Relaxed structures: Zr2Nb3SiCN3

One point defect at a time was put into Zr2Nb3SiCN3: Nb vacancy (5-fold site); Nb vacancy (6-fold site). The perfect cell has 30 atoms. Its lattice was held, and the atoms relaxed.

A neutral Nb vacancy (5-fold site) in Zr2Nb3SiCN3 (Cm), 30-atom cell, relaxed in PBEsol:
29
Lattice="5.3341 -4.7244 -0.121 -5.3341 -4.7244 0.121 4.0411 0 -7.7256" pbc="T T T"
Nb 2.467 -7.901 -7.031
Nb 2.467 -1.547 -7.031
N 1.251 -6.399 -6.408
N 1.251 -3.05 -6.408
N 6.502 -4.724 -6.315
Nb 0.2 -4.724 -6.053
Nb 5.112 -6.286 -6.013
Nb 5.112 -3.163 -6.013
Si 3.416 -4.724 -4.836
Si 3.792 -8.128 -4.681
Si 3.792 -1.321 -4.681
Zr 7.008 -4.724 -3.746
Zr 1.729 -6.304 -3.532
Zr 1.729 -3.145 -3.532
C 0.403 -7.872 -2.785
C 0.403 -1.576 -2.785
C 0.471 -4.724 -2.643
Zr 4.354 -4.724 -2.067
Zr -0.989 -6.282 -1.848
Zr -0.989 -3.166 -1.848
N 2.809 -6.298 -1.547
N -2.548 -4.724 -1.511
N 2.809 -3.151 -1.547
Nb 1.532 -7.912 -0.846
Nb 1.539 -4.724 -0.757
Nb 1.532 -1.537 -0.846
N 0.073 -6.386 -0.007
N 0.073 -3.063 -0.007
N -5.255 -4.724 0.08

A neutral Nb vacancy (6-fold site) in Zr2Nb3SiCN3 (Cm), 30-atom cell, relaxed in PBEsol:
29
Lattice="5.3341 -4.7244 -0.121 -5.3341 -4.7244 0.121 4.0411 0 -7.7256" pbc="T T T"
Nb 2.643 -4.724 -7.048
Nb 2.576 -7.911 -6.865
Nb 2.576 -1.538 -6.865
N 6.602 -4.724 -6.321
N 1.277 -6.296 -6.247
N 1.277 -3.153 -6.247
Nb 5.203 -6.227 -6.131
Nb 5.203 -3.222 -6.131
Nb -0.131 -4.724 -6.007
Si 3.949 -7.784 -4.552
Si 3.731 -4.724 -4.626
Si 3.949 -1.665 -4.552
Zr 1.51 -6.337 -4.004
Zr 1.51 -3.112 -4.004
C -0.222 -4.724 -3.675
Zr 7.032 -4.724 -3.66
C 0.481 -7.848 -2.654
C 0.481 -1.601 -2.654
Zr 4.211 -4.724 -1.943
Zr -0.961 -6.273 -1.841
Zr -0.961 -3.176 -1.841
N -2.545 -4.724 -1.37
N 2.934 -6.402 -1.325
N 2.934 -3.047 -1.325
Nb 1.572 -7.809 -0.834
Nb 1.572 -1.64 -0.834
N 5.261 -4.724 -0.144
N 0.006 -6.372 -0.007
N 0.006 -3.076 -0.007
